Relaxed structures: In4Ga2Sb3As3

In In4Ga2Sb3As3, every Ga atom was replaced by B or Al. Each began in the structure of In4Ga2Sb3As3, and the atoms and the lattice relaxed within its symmetry.

In4Ga2Sb3As3 (P-4m2), relaxed in GAM (VASP):
{"group": "P-4m2", "cell": {"a": 4.505, "c": 19.192}, "sites": [["As", "1c", 0.5, 0.5, 0.5], ["As", "2f", 0.5, 0.5, 0.1734], ["Ga", "2g", 0, 0.5, 0.572], ["In", "2g", 0, 0.5, 0.2546], ["In", "2g", 0, 0.5, 0.9079], ["Sb", "1a", 0, 0, 0], ["Sb", "2e", 0, 0, 0.3472]]}

In4Ga2Sb3As3 (P-4m2), relaxed in r2SCANh (VASP):
{"group": "P-4m2", "cell": {"a": 4.352, "c": 18.565}, "sites": [["As", "1c", 0.5, 0.5, 0.5], ["As", "2f", 0.5, 0.5, 0.174], ["Ga", "2g", 0, 0.5, 0.571], ["In", "2g", 0, 0.5, 0.2553], ["In", "2g", 0, 0.5, 0.9075], ["Sb", "1a", 0, 0, 0], ["Sb", "2e", 0, 0, 0.3483]]}

In4Ga2Sb3As3 (P-4m2), relaxed in BLYP (SIESTA):
{"group": "P-4m2", "cell": {"a": 4.546, "c": 19.345}, "sites": [["As", "1c", 0.5, 0.5, 0.5], ["As", "2f", 0.5, 0.5, 0.1733], ["Ga", "2g", 0, 0.5, 0.5721], ["In", "2g", 0, 0.5, 0.2546], ["In", "2g", 0, 0.5, 0.908], ["Sb", "1a", 0, 0, 0], ["Sb", "2e", 0, 0, 0.3471]]}

In4B2Sb3As3 (P-4m2), relaxed in PBEsol (VASP):
{"group": "P-4m2", "cell": {"a": 4.094, "c": 18.166}, "sites": [["As", "1c", 0.5, 0.5, 0.5], ["As", "2f", 0.5, 0.5, 0.1896], ["B", "2g", 0, 0.5, 0.5549], ["In", "2g", 0, 0.5, 0.2777], ["In", "2g", 0, 0.5, 0.8992], ["Sb", "1a", 0, 0, 0], ["Sb", "2e", 0, 0, 0.381]]}

In4B2Sb3As3 (P-4m2), relaxed in BLYP (SIESTA):
{"group": "P-4m2", "cell": {"a": 4.267, "c": 19.003}, "sites": [["As", "1c", 0.5, 0.5, 0.5], ["As", "2f", 0.5, 0.5, 0.1868], ["B", "2g", 0, 0.5, 0.5596], ["In", "2g", 0, 0.5, 0.2739], ["In", "2g", 0, 0.5, 0.9009], ["Sb", "1a", 0, 0, 0], ["Sb", "2e", 0, 0, 0.3751]]}

In4Al2Sb3As3 (P-4m2), relaxed in PBEsol (VASP):
{"group": "P-4m2", "cell": {"a": 4.367, "c": 18.549}, "sites": [["Al", "2g", 0, 0.5, 0.5703], ["As", "1c", 0.5, 0.5, 0.5], ["As", "2f", 0.5, 0.5, 0.1738], ["In", "2g", 0, 0.5, 0.2549], ["In", "2g", 0, 0.5, 0.9073], ["Sb", "1a", 0, 0, 0], ["Sb", "2e", 0, 0, 0.348]]}

In4Al2Sb3As3 (P-4m2), relaxed in GAM (VASP):
{"group": "P-4m2", "cell": {"a": 4.486, "c": 19.126}, "sites": [["Al", "2g", 0, 0.5, 0.5703], ["As", "1c", 0.5, 0.5, 0.5], ["As", "2f", 0.5, 0.5, 0.1747], ["In", "2g", 0, 0.5, 0.2564], ["In", "2g", 0, 0.5, 0.9072], ["Sb", "1a", 0, 0, 0], ["Sb", "2e", 0, 0, 0.3497]]}

In4Al2Sb3As3 (P-4m2), relaxed in r2SCANh (VASP):
{"group": "P-4m2", "cell": {"a": 4.361, "c": 18.595}, "sites": [["Al", "2g", 0, 0.5, 0.5705], ["As", "1c", 0.5, 0.5, 0.5], ["As", "2f", 0.5, 0.5, 0.1739], ["In", "2g", 0, 0.5, 0.255], ["In", "2g", 0, 0.5, 0.9074], ["Sb", "1a", 0, 0, 0], ["Sb", "2e", 0, 0, 0.3481]]}

In4Al2Sb3As3 (P-4m2), relaxed in BLYP (SIESTA):
{"group": "P-4m2", "cell": {"a": 4.527, "c": 19.3}, "sites": [["Al", "2g", 0, 0.5, 0.5707], ["As", "1c", 0.5, 0.5, 0.5], ["As", "2f", 0.5, 0.5, 0.1743], ["In", "2g", 0, 0.5, 0.256], ["In", "2g", 0, 0.5, 0.9074], ["Sb", "1a", 0, 0, 0], ["Sb", "2e", 0, 0, 0.3489]]}

In4Al2Sb3As3 (P-4m2), held on the lattice of In4Ga2Sb3As3, relaxed in r2SCAN (VASP):
{"group": "P-4m2", "cell": {"a": 4.375, "c": 18.646}, "sites": [["Al", "2g", 0, 0.5, 0.5703], ["As", "1c", 0.5, 0.5, 0.5], ["As", "2f", 0.5, 0.5, 0.1739], ["In", "2g", 0, 0.5, 0.2551], ["In", "2g", 0, 0.5, 0.9073], ["Sb", "1a", 0, 0, 0], ["Sb", "2e", 0, 0, 0.3483]]}

In4Al2Sb3As3 (P-4m2), held on the lattice of In4Ga2Sb3As3, relaxed in PBEsol (VASP):
{"group": "P-4m2", "cell": {"a": 4.36, "c": 18.554}, "sites": [["Al", "2g", 0, 0.5, 0.5703], ["As", "1c", 0.5, 0.5, 0.5], ["As", "2f", 0.5, 0.5, 0.1738], ["In", "2g", 0, 0.5, 0.2549], ["In", "2g", 0, 0.5, 0.9073], ["Sb", "1a", 0, 0, 0], ["Sb", "2e", 0, 0, 0.348]]}

In4Al2Sb3As3 (P-4m2), held on the lattice of In4Ga2Sb3As3, relaxed in BLYP (SIESTA):
{"group": "P-4m2", "cell": {"a": 4.548, "c": 19.332}, "sites": [["Al", "2g", 0, 0.5, 0.5707], ["As", "1c", 0.5, 0.5, 0.5], ["As", "2f", 0.5, 0.5, 0.1743], ["In", "2g", 0, 0.5, 0.256], ["In", "2g", 0, 0.5, 0.9075], ["Sb", "1a", 0, 0, 0], ["Sb", "2e", 0, 0, 0.3489]]}
